Relaxed structures: Pr2Zr2O5S2

Hydrostatic pressure was applied to Pr2Zr2O5S2. The atoms and the lattice relaxed at each pressure.

Pr2Zr2O5S2 (I4/mmm), at 2.5 GPa, spin-polarized, relaxed in PBEsol (VASP):
{"group": "I4/mmm", "cell": {"a": 3.936, "c": 23.728}, "sites": [["O", "2a", 0, 0, 0], ["O", "8g", 0, 0.5, 0.1069], ["Pr", "4e", 0, 0, 0.3266], ["S", "4e", 0, 0, 0.2067], ["Zr", "4e", 0, 0, 0.0821]]}

Pr2Zr2O5S2 (I4/mmm), at 2.5 GPa, spin-polarized, relaxed in r2SCAN (VASP):
{"group": "I4/mmm", "cell": {"a": 3.978, "c": 23.983}, "sites": [["O", "2a", 0, 0, 0], ["O", "8g", 0, 0.5, 0.1052], ["Pr", "4e", 0, 0, 0.3285], ["S", "4e", 0, 0, 0.2054], ["Zr", "4e", 0, 0, 0.0813]]}

Pr2Zr2O5S2 (I4/mmm), at 5 GPa, spin-polarized, relaxed in PBEsol (VASP):
{"group": "I4/mmm", "cell": {"a": 3.912, "c": 23.611}, "sites": [["O", "2a", 0, 0, 0], ["O", "8g", 0, 0.5, 0.1073], ["Pr", "4e", 0, 0, 0.3262], ["S", "4e", 0, 0, 0.2069], ["Zr", "4e", 0, 0, 0.0822]]}

Pr2Zr2O5S2 (I4/mmm), at 5 GPa, spin-polarized, relaxed in r2SCAN (VASP):
{"group": "I4/mmm", "cell": {"a": 3.956, "c": 23.842}, "sites": [["O", "2a", 0, 0, 0], ["O", "8g", 0, 0.5, 0.1056], ["Pr", "4e", 0, 0, 0.328], ["S", "4e", 0, 0, 0.2057], ["Zr", "4e", 0, 0, 0.0815]]}

Pr2Zr2O5S2 (I4/mmm), at 7.5 GPa, spin-polarized, relaxed in PBEsol (VASP):
{"group": "I4/mmm", "cell": {"a": 3.889, "c": 23.507}, "sites": [["O", "2a", 0, 0, 0], ["O", "8g", 0, 0.5, 0.1076], ["Pr", "4e", 0, 0, 0.3258], ["S", "4e", 0, 0, 0.2072], ["Zr", "4e", 0, 0, 0.0822]]}

Pr2Zr2O5S2 (I4/mmm), at 10 GPa, spin-polarized, relaxed in PBEsol (VASP):
{"group": "I4/mmm", "cell": {"a": 3.867, "c": 23.414}, "sites": [["O", "2a", 0, 0, 0], ["O", "8g", 0, 0.5, 0.108], ["Pr", "4e", 0, 0, 0.3254], ["S", "4e", 0, 0, 0.2074], ["Zr", "4e", 0, 0, 0.0823]]}

Pr2Zr2O5S2 (I4/mmm), at 10 GPa, spin-polarized, relaxed in r2SCAN (VASP):
{"group": "I4/mmm", "cell": {"a": 3.914, "c": 23.603}, "sites": [["O", "2a", 0, 0, 0], ["O", "8g", 0, 0.5, 0.1063], ["Pr", "4e", 0, 0, 0.3272], ["S", "4e", 0, 0, 0.2063], ["Zr", "4e", 0, 0, 0.0817]]}
